Relaxed structures: Cs2U2O7

Biaxial strain was applied to Cs2U2O7 in the (001) plane. Positive strain is tensile. Indices refer to the conventional cell of the ordered crystal (C2/m). The atoms and the rest of the lattice relaxed, so that the only stress is the imposed one.

Cs2U2O7 (C2/m), relaxed in r2SCAN (our DFT code):
{"group": "C2/m", "cell": {"a": 14.576, "b": 4.338, "c": 7.554, "beta": 113.6}, "sites": [["Cs", "4i", 0.1023, 0.5, 0.9155], ["O", "2c", 0, 0, 0.5], ["O", "4i", 0.0889, 0, 0.2242], ["O", "4i", 0.1906, 0.5, 0.4956], ["O", "4i", 0.1997, 0, 0.7591], ["U", "4i", 0.1473, 0, 0.4917]]}

Cs2U2O7 (C2/m), relaxed in LDA (our DFT code):
{"group": "C2/m", "cell": {"a": 14.403, "b": 4.251, "c": 7.301, "beta": 113.61}, "sites": [["Cs", "4i", 0.1022, 0.5, 0.9206], ["O", "2c", 0, 0, 0.5], ["O", "4i", 0.0879, 0, 0.2147], ["O", "4i", 0.1918, 0.5, 0.4948], ["O", "4i", 0.1996, 0, 0.7682], ["U", "4i", 0.1469, 0, 0.4915]]}

Cs2U2O7 (C2/m), relaxed in vdW-DF2 (VASP):
{"group": "C2/m", "cell": {"a": 14.891, "b": 4.409, "c": 7.737, "beta": 113.03}, "sites": [["Cs", "4i", 0.1056, 0.5, 0.9264], ["O", "2c", 0, 0, 0.5], ["O", "4i", 0.0885, 0, 0.2232], ["O", "4i", 0.1895, 0.5, 0.4953], ["O", "4i", 0.1974, 0, 0.7603], ["U", "4i", 0.1465, 0, 0.4918]]}

Cs2U2O7 (C2/m), relaxed in r2SCAN+D3(BJ) (our DFT code):
{"group": "C2/m", "cell": {"a": 14.558, "b": 4.327, "c": 7.472, "beta": 113.75}, "sites": [["Cs", "4i", 0.1014, 0.5, 0.9141], ["O", "2c", 0, 0, 0.5], ["O", "4i", 0.0887, 0, 0.221], ["O", "4i", 0.1904, 0.5, 0.4952], ["O", "4i", 0.2002, 0, 0.7618], ["U", "4i", 0.1472, 0, 0.4915]]}

Cs2U2O7 (C2/m), +0.75% biaxial strain in the (001) plane, relaxed in r2SCAN (our DFT code):
{"group": "C2/m", "cell": {"a": 14.682, "b": 4.369, "c": 7.511, "beta": 113.81}, "sites": [["Cs", "4i", 0.1016, 0.5, 0.914], ["O", "2c", 0, 0, 0.5], ["O", "4i", 0.0893, 0, 0.2232], ["O", "4i", 0.1908, 0.5, 0.4955], ["O", "4i", 0.1999, 0, 0.7609], ["U", "4i", 0.1476, 0, 0.4921]]}

Cs2U2O7 (C2/m), +0.75% biaxial strain in the (001) plane, relaxed in PBEsol (our DFT code):
{"group": "C2/m", "cell": {"a": 14.597, "b": 4.331, "c": 7.46, "beta": 113.5}, "sites": [["Cs", "4i", 0.1031, 0.5, 0.9197], ["O", "2c", 0, 0, 0.5], ["O", "4i", 0.0893, 0, 0.2212], ["O", "4i", 0.1919, 0.5, 0.4958], ["O", "4i", 0.1991, 0, 0.7638], ["U", "4i", 0.1475, 0, 0.4924]]}

Cs2U2O7 (C2/m), +0.75% biaxial strain in the (001) plane, relaxed in LDA (our DFT code):
{"group": "C2/m", "cell": {"a": 14.509, "b": 4.283, "c": 7.254, "beta": 113.84}, "sites": [["Cs", "4i", 0.1015, 0.5, 0.9189], ["O", "2c", 0, 0, 0.5], ["O", "4i", 0.0883, 0, 0.2134], ["O", "4i", 0.1919, 0.5, 0.4946], ["O", "4i", 0.1999, 0, 0.7704], ["U", "4i", 0.1472, 0, 0.4919]]}

Cs2U2O7 (C2/m), +0.75% biaxial strain in the (001) plane, relaxed in vdW-DF2 (VASP):
{"group": "C2/m", "cell": {"a": 15.003, "b": 4.442, "c": 7.694, "beta": 113.22}, "sites": [["Cs", "4i", 0.1051, 0.5, 0.9252], ["O", "2c", 0, 0, 0.5], ["O", "4i", 0.089, 0, 0.2222], ["O", "4i", 0.1897, 0.5, 0.4953], ["O", "4i", 0.1976, 0, 0.7621], ["U", "4i", 0.1467, 0, 0.4921]]}

Cs2U2O7 (C2/m), +0.75% biaxial strain in the (001) plane, relaxed in r2SCAN+D3(BJ) (our DFT code):
{"group": "C2/m", "cell": {"a": 14.669, "b": 4.36, "c": 7.429, "beta": 113.97}, "sites": [["Cs", "4i", 0.1006, 0.5, 0.9124], ["O", "2c", 0, 0, 0.5], ["O", "4i", 0.0891, 0, 0.2199], ["O", "4i", 0.1906, 0.5, 0.4951], ["O", "4i", 0.2004, 0, 0.7638], ["U", "4i", 0.1476, 0, 0.4919]]}

Cs2U2O7 (C2/m), +1.5% biaxial strain in the (001) plane, relaxed in r2SCAN (our DFT code):
{"group": "C2/m", "cell": {"a": 14.791, "b": 4.402, "c": 7.469, "beta": 114.04}, "sites": [["Cs", "4i", 0.1009, 0.5, 0.9121], ["O", "2c", 0, 0, 0.5], ["O", "4i", 0.0897, 0, 0.222], ["O", "4i", 0.1911, 0.5, 0.4954], ["O", "4i", 0.2002, 0, 0.7627], ["U", "4i", 0.1479, 0, 0.4924]]}

Cs2U2O7 (C2/m), +1.5% biaxial strain in the (001) plane, relaxed in PBEsol (our DFT code):
{"group": "C2/m", "cell": {"a": 14.706, "b": 4.363, "c": 7.419, "beta": 113.71}, "sites": [["Cs", "4i", 0.1025, 0.5, 0.9181], ["O", "2c", 0, 0, 0.5], ["O", "4i", 0.0897, 0, 0.2201], ["O", "4i", 0.1921, 0.5, 0.4957], ["O", "4i", 0.1994, 0, 0.7655], ["U", "4i", 0.1478, 0, 0.4927]]}

Cs2U2O7 (C2/m), +1.5% biaxial strain in the (001) plane, relaxed in LDA (our DFT code):
{"group": "C2/m", "cell": {"a": 14.617, "b": 4.315, "c": 7.207, "beta": 114.07}, "sites": [["Cs", "4i", 0.1008, 0.5, 0.9172], ["O", "2c", 0, 0, 0.5], ["O", "4i", 0.0887, 0, 0.212], ["O", "4i", 0.1921, 0.5, 0.4944], ["O", "4i", 0.2002, 0, 0.7726], ["U", "4i", 0.1476, 0, 0.4923]]}

Cs2U2O7 (C2/m), +1.5% biaxial strain in the (001) plane, relaxed in vdW-DF2 (VASP):
{"group": "C2/m", "cell": {"a": 15.114, "b": 4.475, "c": 7.651, "beta": 113.41}, "sites": [["Cs", "4i", 0.1046, 0.5, 0.9241], ["O", "2c", 0, 0, 0.5], ["O", "4i", 0.0894, 0, 0.221], ["O", "4i", 0.1899, 0.5, 0.4952], ["O", "4i", 0.1977, 0, 0.7638], ["U", "4i", 0.147, 0, 0.4924]]}

Cs2U2O7 (C2/m), +1.5% biaxial strain in the (001) plane, relaxed in r2SCAN+D3(BJ) (our DFT code):
{"group": "C2/m", "cell": {"a": 14.778, "b": 4.392, "c": 7.384, "beta": 114.2}, "sites": [["Cs", "4i", 0.0999, 0.5, 0.9107], ["O", "2c", 0, 0, 0.5], ["O", "4i", 0.0894, 0, 0.2186], ["O", "4i", 0.1908, 0.5, 0.495], ["O", "4i", 0.2007, 0, 0.7657], ["U", "4i", 0.1479, 0, 0.4922]]}

Cs2U2O7 (C2/m), +2.25% biaxial strain in the (001) plane, relaxed in r2SCAN (our DFT code):
{"group": "C2/m", "cell": {"a": 14.901, "b": 4.434, "c": 7.426, "beta": 114.25}, "sites": [["Cs", "4i", 0.1003, 0.5, 0.9107], ["O", "2c", 0, 0, 0.5], ["O", "4i", 0.0901, 0, 0.2208], ["O", "4i", 0.1914, 0.5, 0.4952], ["O", "4i", 0.2004, 0, 0.7645], ["U", "4i", 0.1483, 0, 0.4927]]}

Cs2U2O7 (C2/m), +2.25% biaxial strain in the (001) plane, relaxed in PBEsol (our DFT code):
{"group": "C2/m", "cell": {"a": 14.815, "b": 4.395, "c": 7.377, "beta": 113.93}, "sites": [["Cs", "4i", 0.102, 0.5, 0.9165], ["O", "2c", 0, 0, 0.5], ["O", "4i", 0.0901, 0, 0.2188], ["O", "4i", 0.1924, 0.5, 0.4955], ["O", "4i", 0.1997, 0, 0.7672], ["U", "4i", 0.1482, 0, 0.4929]]}

Cs2U2O7 (C2/m), +2.25% biaxial strain in the (001) plane, relaxed in LDA (our DFT code):
{"group": "C2/m", "cell": {"a": 14.726, "b": 4.347, "c": 7.16, "beta": 114.3}, "sites": [["Cs", "4i", 0.1002, 0.5, 0.9158], ["O", "2c", 0, 0, 0.5], ["O", "4i", 0.0891, 0, 0.2104], ["O", "4i", 0.1923, 0.5, 0.4941], ["O", "4i", 0.2004, 0, 0.7747], ["U", "4i", 0.148, 0, 0.4926]]}

Cs2U2O7 (C2/m), +2.25% biaxial strain in the (001) plane, relaxed in vdW-DF2 (VASP):
{"group": "C2/m", "cell": {"a": 15.226, "b": 4.508, "c": 7.611, "beta": 113.63}, "sites": [["Cs", "4i", 0.1041, 0.5, 0.9229], ["O", "2c", 0, 0, 0.5], ["O", "4i", 0.0898, 0, 0.2197], ["O", "4i", 0.1902, 0.5, 0.495], ["O", "4i", 0.198, 0, 0.7654], ["U", "4i", 0.1474, 0, 0.4926]]}

Cs2U2O7 (C2/m), +2.25% biaxial strain in the (001) plane, relaxed in r2SCAN+D3(BJ) (our DFT code):
{"group": "C2/m", "cell": {"a": 14.887, "b": 4.425, "c": 7.34, "beta": 114.42}, "sites": [["Cs", "4i", 0.0992, 0.5, 0.9091], ["O", "2c", 0, 0, 0.5], ["O", "4i", 0.0898, 0, 0.2174], ["O", "4i", 0.1911, 0.5, 0.4948], ["O", "4i", 0.2009, 0, 0.7677], ["U", "4i", 0.1483, 0, 0.4926]]}

Cs2U2O7 (C2/m), +2.25% biaxial strain in the (001) plane, other dimensions held, relaxed in r2SCAN (our DFT code):
{"group": "C2/m", "cell": {"a": 14.901, "b": 4.434, "c": 7.577, "beta": 113.94}, "sites": [["Cs", "4i", 0.102, 0.5, 0.9134], ["O", "2c", 0, 0, 0.5], ["O", "4i", 0.0904, 0, 0.2267], ["O", "4i", 0.1917, 0.5, 0.4959], ["O", "4i", 0.1996, 0, 0.7593], ["U", "4i", 0.1482, 0, 0.493]]}

Cs2U2O7 (C2/m), +2.25% biaxial strain in the (001) plane, other dimensions held, relaxed in PBEsol (our DFT code):
{"group": "C2/m", "cell": {"a": 14.815, "b": 4.395, "c": 7.529, "beta": 113.75}, "sites": [["Cs", "4i", 0.1036, 0.5, 0.9192], ["O", "2c", 0, 0, 0.5], ["O", "4i", 0.0902, 0, 0.2247], ["O", "4i", 0.1927, 0.5, 0.4961], ["O", "4i", 0.199, 0, 0.7623], ["U", "4i", 0.1481, 0, 0.4933]]}

Cs2U2O7 (C2/m), +2.25% biaxial strain in the (001) plane, other dimensions held, relaxed in LDA (our DFT code):
{"group": "C2/m", "cell": {"a": 14.725, "b": 4.347, "c": 7.331, "beta": 114.16}, "sites": [["Cs", "4i", 0.1022, 0.5, 0.9198], ["O", "2c", 0, 0, 0.5], ["O", "4i", 0.089, 0, 0.217], ["O", "4i", 0.1926, 0.5, 0.4948], ["O", "4i", 0.1996, 0, 0.7686], ["U", "4i", 0.1478, 0, 0.4928]]}

Cs2U2O7 (C2/m), +2.25% biaxial strain in the (001) plane, other dimensions held, relaxed in vdW-DF2 (VASP):
{"group": "C2/m", "cell": {"a": 15.226, "b": 4.508, "c": 7.772, "beta": 113.56}, "sites": [["Cs", "4i", 0.1055, 0.5, 0.9255], ["O", "2c", 0, 0, 0.5], ["O", "4i", 0.0896, 0, 0.2254], ["O", "4i", 0.1905, 0.5, 0.4955], ["O", "4i", 0.1974, 0, 0.7606], ["U", "4i", 0.1473, 0, 0.493]]}

Cs2U2O7 (C2/m), +2.25% biaxial strain in the (001) plane, other dimensions held, relaxed in r2SCAN+D3(BJ) (our DFT code):
{"group": "C2/m", "cell": {"a": 14.888, "b": 4.425, "c": 7.505, "beta": 114.13}, "sites": [["Cs", "4i", 0.1011, 0.5, 0.9122], ["O", "2c", 0, 0, 0.5], ["O", "4i", 0.09, 0, 0.2238], ["O", "4i", 0.1915, 0.5, 0.4956], ["O", "4i", 0.2, 0, 0.7618], ["U", "4i", 0.1482, 0, 0.4928]]}
